Relaxed structures: CoGe

Films of CoGe were cut with (010), (100) or (110) faces. Each has the bulk's composition, and bare surfaces. The in-plane lattice was held at the bulk's, and all atoms relaxed.

The (010) surface of CoGe (C2/m), 9.3 Å film, relaxed in PBEsol:
40
Lattice="4.8636 0 0 -1.9268 11.3721 0 0 0 20.4217" pbc="T T F"
Ge 1.532 1.125 6.481
Ge 0.199 3.679 6.503
Co 1.468 5.686 6.533
Ge 2.737 7.693 6.503
Ge 1.405 10.247 6.481
Co 2.608 3.394 6.611
Co -0.963 5.686 6.564
Co 0.329 7.978 6.611
Co 0 0 8.13
Ge 3.646 2.076 8.321
Ge 2.653 4.899 8.343
Ge 0.283 6.474 8.343
Ge -0.709 9.296 8.321
Co 2.432 0 8.369
Co 1.194 2.248 8.545
Co 1.743 9.124 8.545
Ge 1.149 0.639 10.211
Co 2.716 3.463 10.211
Ge 0.244 3.64 10.211
Co -0.963 5.686 10.211
Co 1.468 5.686 10.211
Ge 2.693 7.732 10.211
Co 0.221 7.909 10.211
Ge 1.788 10.733 10.211
Co 1.194 2.248 11.876
Co 1.743 9.124 11.876
Co 2.432 0 12.052
Ge 3.646 2.076 12.101
Ge 2.653 4.899 12.079
Ge 0.283 6.474 12.079
Ge -0.709 9.296 12.101
Co 0 0 12.292
Co 2.608 3.394 13.811
Co 0.329 7.978 13.811
Ge 1.532 1.125 13.941
Ge 0.199 3.679 13.919
Co -0.963 5.686 13.857
Co 1.468 5.686 13.888
Ge 2.737 7.693 13.919
Ge 1.405 10.247 13.941

The (110) surface of CoGe (C2/m), 10.6 Å film, relaxed in PBEsol:
24
Lattice="4.8636 0 0 -0.9634 5.9811 0 0 0 23.0891" pbc="T T F"
Ge 1.861 5.421 6.542
Co 1.235 3.334 7.431
Ge 3.695 3.179 7.453
Co 2.475 1.219 7.942
Co 0.022 1.204 8.035
Ge 0.267 5.241 8.721
Co 2.73 5.027 8.769
Ge 1.25 2.481 9.538
Ge 3.62 1.009 9.982
Ge 3.628 4.281 10.916
Co 1.197 4.434 10.875
Co 0 2.302 11.545
Co 2.432 2.302 11.545
Co 3.667 0.17 12.215
Ge 1.236 0.324 12.173
Ge 1.244 3.595 13.107
Ge 3.613 2.124 13.551
Co 1.17 5.558 14.32
Ge 3.633 5.345 14.368
Co -0.022 3.4 15.054
Co 2.389 3.386 15.147
Ge 1.169 1.426 15.636
Co 3.628 1.27 15.658
Ge 2.039 5.165 16.547
